Relaxed structures: In3Sn2

In In3Sn2, every Sn atom was replaced by Ga, Ge or Pb. Each began in the structure of In3Sn2, and the atoms and the lattice relaxed within its symmetry.

In3Sn2 (C2/m), relaxed in PBE (GPAW):
{"group": "C2/m", "cell": {"a": 17.482, "b": 4.673, "c": 3.403, "beta": 99.32}, "sites": [["In", "2a", 0, 0, 0], ["In", "4i", 0.1988, 0, 0.1991], ["Sn", "4i", 0.1031, 0.5, 0.6058]]}

In3Ge2 (C2/m), held on the lattice of In3Sn2, relaxed in PBE (GPAW):
{"group": "C2/m", "cell": {"a": 17.477, "b": 4.675, "c": 3.403, "beta": 99.3}, "sites": [["Ge", "4i", 0.1277, 0.5, 0.6501], ["In", "2a", 0, 0, 0], ["In", "4i", 0.1944, 0, 0.2053]]}
